Relaxed structures: Sn4AsSeS2

One point defect at a time was put into Sn4AsSeS2: S vacancy (site 1 of 2); S-on-As antisite; As-on-Se antisite. The perfect cell has 32 atoms. Its lattice was held, and the atoms relaxed.

Sn4AsSeS2 (P2/m), relaxed in r2SCAN:
{"group": "P2/m", "cell": {"a": 7.118, "b": 4.12, "c": 7.172, "beta": 109.45}, "sites": [["As", "1a", 0, 0, 0], ["S", "1e", 0.5, 0.5, 0], ["S", "1g", 0.5, 0, 0.5], ["Se", "1f", 0, 0.5, 0.5], ["Sn", "2m", 0.2554, 0, 0.7578], ["Sn", "2n", 0.2493, 0.5, 0.2431]]}

Sn4AsSeS2 (P2/m), relaxed in PBEsol:
{"group": "P2/m", "cell": {"a": 7.034, "b": 4.088, "c": 7.099, "beta": 109.45}, "sites": [["As", "1a", 0, 0, 0], ["S", "1e", 0.5, 0.5, 0], ["S", "1g", 0.5, 0, 0.5], ["Se", "1f", 0, 0.5, 0.5], ["Sn", "2m", 0.2566, 0, 0.7575], ["Sn", "2n", 0.2509, 0.5, 0.244]]}

Sn4AsSeS2 (P2/m), relaxed in r2SCAN+rVV10:
{"group": "P2/m", "cell": {"a": 7.078, "b": 4.101, "c": 7.138, "beta": 109.45}, "sites": [["As", "1a", 0, 0, 0], ["S", "1e", 0.5, 0.5, 0], ["S", "1g", 0.5, 0, 0.5], ["Se", "1f", 0, 0.5, 0.5], ["Sn", "2m", 0.2556, 0, 0.7577], ["Sn", "2n", 0.2498, 0.5, 0.2434]]}

A neutral S vacancy (site 1 of 2) in Sn4AsSeS2 (P2/m), 32-atom cell, relaxed in r2SCAN:
{"group": "C2/m", "cell": {"a": 16.506, "b": 8.24, "c": 11.666, "beta": 90.46}, "sites": [["As", "8j", 0.1189, 0.2491, 0.2434], ["S", "2b", 0, 0.5, 0], ["S", "4i", 0.2498, 0.5, 0.4968], ["S", "8j", 0.1349, 0.2595, 0.7321], ["Se", "2c", 0, 0, 0.5], ["Se", "2d", 0, 0.5, 0.5], ["Se", "4i", 0.2297, 0.5, 0.9948], ["Sn", "4i", 0.0022, 0.5, 0.2504], ["Sn", "4i", 0.0027, 0, 0.2442], ["Sn", "4i", 0.2466, 0.5, 0.2575], ["Sn", "4i", 0.2475, 0.5, 0.7459], ["Sn", "8j", 0.1153, 0.2488, 0.0069], ["Sn", "8j", 0.1292, 0.2519, 0.5024]]}

A neutral S vacancy (site 1 of 2) in Sn4AsSeS2 (P2/m), 32-atom cell, relaxed in PBEsol:
{"group": "C2/m", "cell": {"a": 16.323, "b": 8.176, "c": 11.538, "beta": 90.56}, "sites": [["As", "8j", 0.1205, 0.2483, 0.2454], ["S", "2b", 0, 0.5, 0], ["S", "4i", 0.2494, 0, 0.4995], ["S", "8j", 0.1315, 0.2564, 0.7397], ["Se", "2c", 0, 0, 0.5], ["Se", "2d", 0, 0.5, 0.5], ["Se", "4i", 0.2343, 0.5, 0.9977], ["Sn", "4i", 0.0009, 0.5, 0.7514], ["Sn", "4i", 0.0018, 0, 0.761], ["Sn", "4i", 0.2451, 0.5, 0.2547], ["Sn", "4i", 0.2491, 0, 0.2542], ["Sn", "8j", 0.116, 0.2426, 0.0021], ["Sn", "8j", 0.1288, 0.2509, 0.5]]}

A neutral S vacancy (site 1 of 2) in Sn4AsSeS2 (P2/m), 32-atom cell, relaxed in r2SCAN+rVV10:
{"group": "C2/m", "cell": {"a": 16.419, "b": 8.201, "c": 11.606, "beta": 90.51}, "sites": [["As", "8j", 0.1193, 0.2488, 0.2437], ["S", "2b", 0, 0.5, 0], ["S", "4i", 0.2499, 0, 0.502], ["S", "8j", 0.1338, 0.2588, 0.7339], ["Se", "2c", 0, 0, 0.5], ["Se", "2d", 0, 0.5, 0.5], ["Se", "4i", 0.2308, 0.5, 0.9954], ["Sn", "4i", 0.0009, 0.5, 0.2498], ["Sn", "4i", 0.001, 0, 0.2411], ["Sn", "4i", 0.2459, 0.5, 0.2559], ["Sn", "4i", 0.2489, 0.5, 0.7456], ["Sn", "8j", 0.1153, 0.2457, 0.0054], ["Sn", "8j", 0.129, 0.2513, 0.5014]]}

A neutral S-on-As antisite in Sn4AsSeS2 (P2/m), 32-atom cell, relaxed in r2SCAN:
{"group": "C2/m", "cell": {"a": 16.506, "b": 8.24, "c": 11.666, "beta": 90.46}, "sites": [["As", "2b", 0, 0.5, 0], ["As", "4i", 0.2496, 0, 0.4971], ["S", "2a", 0, 0, 0], ["S", "2c", 0, 0, 0.5], ["S", "2d", 0, 0.5, 0.5], ["S", "4i", 0.2421, 0.5, 0.0088], ["S", "8j", 0.1236, 0.2519, 0.2523], ["Se", "8j", 0.1258, 0.2499, 0.7508], ["Sn", "4i", 0.0027, 0, 0.2493], ["Sn", "4i", 0.0027, 0.5, 0.2497], ["Sn", "4i", 0.2459, 0.5, 0.2485], ["Sn", "4i", 0.2462, 0, 0.255], ["Sn", "8j", 0.1243, 0.2568, 0.0039], ["Sn", "8j", 0.1271, 0.2514, 0.4972]]}

A neutral S-on-As antisite in Sn4AsSeS2 (P2/m), 32-atom cell, relaxed in PBEsol:
{"group": "C2/m", "cell": {"a": 16.323, "b": 8.176, "c": 11.538, "beta": 90.56}, "sites": [["As", "2b", 0, 0.5, 0], ["As", "4i", 0.2496, 0, 0.4993], ["S", "2a", 0, 0, 0], ["S", "2c", 0, 0, 0.5], ["S", "2d", 0, 0.5, 0.5], ["S", "4i", 0.2457, 0.5, 0.0016], ["S", "8j", 0.1248, 0.2498, 0.2502], ["Se", "8j", 0.125, 0.2497, 0.75], ["Sn", "4i", 0.0034, 0.5, 0.2495], ["Sn", "4i", 0.0034, 0, 0.2499], ["Sn", "4i", 0.2463, 0, 0.2508], ["Sn", "4i", 0.2465, 0.5, 0.2507], ["Sn", "8j", 0.1249, 0.2542, 0.0036], ["Sn", "8j", 0.1263, 0.2513, 0.4966]]}

A neutral S-on-As antisite in Sn4AsSeS2 (P2/m), 32-atom cell, relaxed in r2SCAN+rVV10:
{"group": "C2/m", "cell": {"a": 16.419, "b": 8.201, "c": 11.606, "beta": 90.51}, "sites": [["As", "2b", 0, 0.5, 0], ["As", "4i", 0.2495, 0, 0.4981], ["S", "2a", 0, 0, 0], ["S", "2c", 0, 0, 0.5], ["S", "2d", 0, 0.5, 0.5], ["S", "4i", 0.2436, 0.5, 0.0053], ["S", "8j", 0.1242, 0.2511, 0.2514], ["Se", "8j", 0.1254, 0.2498, 0.7504], ["Sn", "4i", 0.003, 0.5, 0.2494], ["Sn", "4i", 0.0031, 0, 0.2497], ["Sn", "4i", 0.2463, 0, 0.2532], ["Sn", "4i", 0.2464, 0.5, 0.2499], ["Sn", "8j", 0.1246, 0.2557, 0.0037], ["Sn", "8j", 0.1269, 0.2515, 0.4971]]}

A neutral As-on-Se antisite in Sn4AsSeS2 (P2/m), 32-atom cell, relaxed in r2SCAN:
{"group": "C2/m", "cell": {"a": 16.506, "b": 8.24, "c": 11.666, "beta": 90.46}, "sites": [["As", "2c", 0, 0, 0.5], ["As", "8j", 0.1265, 0.2505, 0.2546], ["S", "2a", 0, 0, 0], ["S", "2b", 0, 0.5, 0], ["S", "4i", 0.2499, 0, 0.4866], ["S", "8j", 0.1218, 0.2664, 0.7637], ["Se", "2d", 0, 0.5, 0.5], ["Se", "4i", 0.2499, 0, 0.9919], ["Sn", "4i", 0.0008, 0.5, 0.2476], ["Sn", "4i", 0.0063, 0, 0.254], ["Sn", "4i", 0.246, 0.5, 0.2521], ["Sn", "4i", 0.2486, 0.5, 0.7441], ["Sn", "8j", 0.1209, 0.249, 0.9969], ["Sn", "8j", 0.1255, 0.2404, 0.4943]]}

A neutral As-on-Se antisite in Sn4AsSeS2 (P2/m), 32-atom cell, relaxed in PBEsol:
{"group": "C2/m", "cell": {"a": 16.323, "b": 8.176, "c": 11.538, "beta": 90.56}, "sites": [["As", "2c", 0, 0, 0.5], ["As", "8j", 0.1249, 0.2501, 0.2499], ["S", "2a", 0, 0, 0], ["S", "2b", 0, 0.5, 0], ["S", "4i", 0.2487, 0, 0.4986], ["S", "8j", 0.1256, 0.2504, 0.75], ["Se", "2d", 0, 0.5, 0.5], ["Se", "4i", 0.2495, 0.5, 0.001], ["Sn", "4i", 0.0017, 0.5, 0.2474], ["Sn", "4i", 0.0027, 0, 0.2539], ["Sn", "4i", 0.2492, 0.5, 0.2545], ["Sn", "4i", 0.2493, 0, 0.2551], ["Sn", "8j", 0.1209, 0.2482, 0.9995], ["Sn", "8j", 0.1257, 0.2419, 0.4985]]}

A neutral As-on-Se antisite in Sn4AsSeS2 (P2/m), 32-atom cell, relaxed in r2SCAN+rVV10:
{"group": "C2/m", "cell": {"a": 16.419, "b": 8.201, "c": 11.606, "beta": 90.51}, "sites": [["As", "2c", 0, 0, 0.5], ["As", "8j", 0.1261, 0.2504, 0.2537], ["S", "2a", 0, 0, 0], ["S", "2b", 0, 0.5, 0], ["S", "4i", 0.2493, 0, 0.4906], ["S", "8j", 0.123, 0.2629, 0.761], ["Se", "2d", 0, 0.5, 0.5], ["Se", "4i", 0.25, 0, 0.9946], ["Sn", "4i", 0.0016, 0.5, 0.2479], ["Sn", "4i", 0.0055, 0, 0.254], ["Sn", "4i", 0.2472, 0.5, 0.2534], ["Sn", "4i", 0.2484, 0.5, 0.7447], ["Sn", "8j", 0.1211, 0.2488, 0.998], ["Sn", "8j", 0.1256, 0.2409, 0.4955]]}
